Relaxed structures: Li2PtAl

Films of Li2PtAl with (110) faces were cut to different thicknesses. Each has the bulk's composition, and bare surfaces. The in-plane lattice was held at the bulk's, and all atoms relaxed.

The (110) surface of Li2PtAl (F-43m), 6.4 Å film, relaxed in r2SCAN:
12
Lattice="6.0136 0 0 0 4.2523 0 0 0 17.2355" pbc="T T F"
Li 4.639 0 6.25
Li 2.99 2.126 6.403
Al 1.392 0 6.651
Pt 0.087 2.126 6.717
Pt 3.033 0 8.618
Li 5.808 0 8.618
Li 1.57 2.126 8.618
Al 4.449 2.126 8.618
Pt 0.087 2.126 10.519
Al 1.392 0 10.585
Li 2.99 2.126 10.833
Li 4.639 0 10.986

The (110) surface of Li2PtAl (F-43m), 6.4 Å film, relaxed in PBEsol:
12
Lattice="5.994 0 0 0 4.2384 0 0 0 17.2355" pbc="T T F"
Li 4.616 0 6.249
Li 2.984 2.119 6.411
Al 1.39 0 6.653
Pt 0.081 2.119 6.719
Pt 3.027 0 8.618
Li 5.796 0 8.618
Li 1.569 2.119 8.618
Al 4.433 2.119 8.618
Pt 0.081 2.119 10.516
Al 1.39 0 10.583
Li 2.984 2.119 10.825
Li 4.616 0 10.986

The (110) surface of Li2PtAl (F-43m), 6.4 Å film, relaxed in r2SCAN+SOC:
12
Lattice="6.0043 0 0 0 4.2457 0 0 0 17.2355" pbc="T T F"
Li 4.627 0 6.258
Li 2.988 2.123 6.412
Al 1.386 0 6.66
Pt 0.089 2.123 6.711
Pt 3.031 0 8.618
Li 5.797 0 8.618
Li 1.566 2.123 8.618
Al 4.45 2.123 8.618
Pt 0.089 2.123 10.525
Al 1.386 0 10.575
Li 2.988 2.123 10.823
Li 4.627 0 10.977

The (110) surface of Li2PtAl (F-43m), 8.5 Å film, relaxed in r2SCAN:
16
Lattice="6.0136 0 0 0 4.2523 0 0 0 19.3533" pbc="T T F"
Li 4.629 0 6.211
Li 2.986 2.126 6.458
Al 1.374 0 6.558
Pt 0.083 2.126 6.709
Pt 3.028 0 8.494
Li 5.951 0 8.642
Al 4.51 2.126 8.648
Li 1.493 2.126 8.712
Li 4.5 0 10.641
Al 1.503 0 10.705
Li 2.944 2.126 10.711
Pt 0.021 2.126 10.86
Pt 3.09 0 12.644
Al 4.381 2.126 12.795
Li 5.993 0 12.896
Li 1.622 2.126 13.143

The (110) surface of Li2PtAl (F-43m), 8.5 Å film, relaxed in PBEsol:
16
Lattice="5.994 0 0 0 4.2384 0 0 0 19.3533" pbc="T T F"
Li 4.608 0 6.196
Li 2.983 2.119 6.484
Al 1.37 0 6.559
Pt 0.073 2.119 6.719
Pt 3.022 0 8.494
Li 5.929 0 8.63
Li 1.493 2.119 8.718
Al 4.498 2.119 8.671
Li 4.49 0 10.636
Al 1.501 0 10.682
Li 2.932 2.119 10.723
Pt 0.025 2.119 10.859
Pt 3.07 0 12.634
Al 4.367 2.119 12.795
Li 5.98 0 12.869
Li 1.611 2.119 13.157

The (110) surface of Li2PtAl (F-43m), 8.5 Å film, relaxed in r2SCAN+SOC:
16
Lattice="6.0043 0 0 0 4.2457 0 0 0 19.3533" pbc="T T F"
Li 4.621 0 6.214
Li 2.982 2.123 6.464
Al 1.37 0 6.566
Pt 0.083 2.123 6.706
Pt 3.023 0 8.493
Li 5.942 0 8.647
Al 4.507 2.123 8.648
Li 1.489 2.123 8.713
Li 4.491 0 10.64
Al 1.504 0 10.705
Li 2.94 2.123 10.707
Pt 0.021 2.123 10.86
Pt 3.085 0 12.647
Al 4.372 2.123 12.787
Li 5.984 0 12.889
Li 1.619 2.123 13.139

The (110) surface of Li2PtAl (F-43m), 10.6 Å film, relaxed in r2SCAN:
20
Lattice="6.0136 0 0 0 4.2523 0 0 0 21.471" pbc="T T F"
Li 4.653 0 6.236
Li 2.969 2.126 6.39
Al 1.372 0 6.602
Pt 0.102 2.126 6.727
Pt 3.03 0 8.514
Al 4.476 2.126 8.602
Li 5.926 0 8.713
Li 1.534 2.126 8.713
Al 1.552 0 10.736
Li 4.432 0 10.736
Li 3.044 2.126 10.736
Pt 5.992 2.126 10.736
Li 5.926 0 12.758
Li 1.534 2.126 12.759
Al 4.476 2.126 12.869
Pt 3.03 0 12.957
Pt 0.102 2.126 14.744
Al 1.372 0 14.869
Li 2.969 2.126 15.081
Li 4.653 0 15.235

The (110) surface of Li2PtAl (F-43m), 10.6 Å film, relaxed in PBEsol:
20
Lattice="5.994 0 0 0 4.2384 0 0 0 21.471" pbc="T T F"
Li 4.63 0 6.23
Li 2.964 2.119 6.417
Al 1.367 0 6.607
Pt 0.091 2.119 6.736
Pt 3.023 0 8.52
Al 4.464 2.119 8.62
Li 5.911 0 8.714
Li 1.532 2.119 8.718
Al 1.549 0 10.736
Li 4.42 0 10.736
Li 3.029 2.119 10.736
Pt 5.975 2.119 10.736
Li 5.911 0 12.757
Li 1.532 2.119 12.753
Al 4.464 2.119 12.851
Pt 3.023 0 12.951
Pt 0.091 2.119 14.735
Al 1.367 0 14.864
Li 2.964 2.119 15.054
Li 4.63 0 15.241

The (110) surface of Li2PtAl (F-43m), 10.6 Å film, relaxed in r2SCAN+SOC:
20
Lattice="6.0043 0 0 0 4.2457 0 0 0 21.471" pbc="T T F"
Li 4.643 0 6.241
Li 2.961 2.123 6.406
Al 1.361 0 6.614
Pt 0.1 2.123 6.726
Pt 3.027 0 8.513
Al 4.473 2.123 8.605
Li 5.918 0 8.721
Li 1.534 2.123 8.713
Al 1.551 0 10.736
Li 4.428 0 10.736
Li 3.043 2.123 10.736
Pt 5.989 2.123 10.736
Li 5.918 0 12.75
Li 1.534 2.123 12.758
Al 4.473 2.123 12.866
Pt 3.027 0 12.958
Pt 0.1 2.123 14.745
Al 1.361 0 14.857
Li 2.961 2.123 15.065
Li 4.643 0 15.23

The (110) surface of Li2PtAl (F-43m), 12.7 Å film, relaxed in r2SCAN:
24
Lattice="6.0136 0 0 0 4.2523 0 0 0 23.5888" pbc="T T F"
Li 4.65 0 6.232
Li 2.984 2.126 6.406
Al 1.384 0 6.58
Pt 0.109 2.126 6.727
Pt 3.022 0 8.523
Al 4.47 2.126 8.612
Li 5.914 0 8.652
Li 1.531 2.126 8.71
Al 1.521 0 10.682
Li 4.48 0 10.724
Li 3.03 2.126 10.8
Pt 5.993 2.126 10.752
Li 0.023 0 12.789
Pt 2.986 0 12.836
Li 1.473 2.126 12.864
Al 4.528 2.126 12.906
Li 4.538 0 14.878
Li 2.908 2.126 14.937
Al 1.463 0 14.977
Pt 0.015 2.126 15.066
Pt 3.116 0 16.861
Al 4.391 2.126 17.009
Li 5.991 0 17.183
Li 1.643 2.126 17.357

The (110) surface of Li2PtAl (F-43m), 12.7 Å film, relaxed in PBEsol:
24
Lattice="5.994 0 0 0 4.2384 0 0 0 23.5888" pbc="T T F"
Li 4.627 0 6.229
Li 2.98 2.119 6.437
Al 1.379 0 6.584
Pt 0.099 2.119 6.74
Pt 3.015 0 8.528
Al 4.458 2.119 8.635
Li 5.9 0 8.653
Li 1.529 2.119 8.722
Al 1.517 0 10.682
Li 4.465 0 10.722
Li 3.017 2.119 10.81
Pt 5.975 2.119 10.758
Li 0.02 0 12.779
Pt 2.978 0 12.831
Li 1.468 2.119 12.867
Al 4.514 2.119 12.907
Li 4.526 0 14.867
Li 2.903 2.119 14.936
Al 1.461 0 14.954
Pt 0.018 2.119 15.06
Pt 3.096 0 16.849
Al 4.376 2.119 17.004
Li 5.977 0 17.152
Li 1.63 2.119 17.359

The (110) surface of Li2PtAl (F-43m), 12.7 Å film, relaxed in r2SCAN+SOC:
24
Lattice="6.0043 0 0 0 4.2457 0 0 0 23.5888" pbc="T T F"
Li 4.638 0 6.239
Li 2.976 2.123 6.421
Al 1.373 0 6.59
Pt 0.104 2.123 6.727
Pt 3.017 0 8.522
Al 4.468 2.123 8.617
Li 5.906 0 8.661
Li 1.529 2.123 8.712
Al 1.524 0 10.687
Li 4.473 0 10.725
Li 3.028 2.123 10.802
Pt 5.99 2.123 10.75
Li 0.026 0 12.787
Pt 2.988 0 12.838
Li 1.471 2.123 12.864
Al 4.526 2.123 12.902
Li 4.531 0 14.877
Li 2.904 2.123 14.927
Al 1.466 0 14.971
Pt 0.015 2.123 15.067
Pt 3.106 0 16.862
Al 4.375 2.123 16.999
Li 5.979 0 17.168
Li 1.636 2.123 17.35
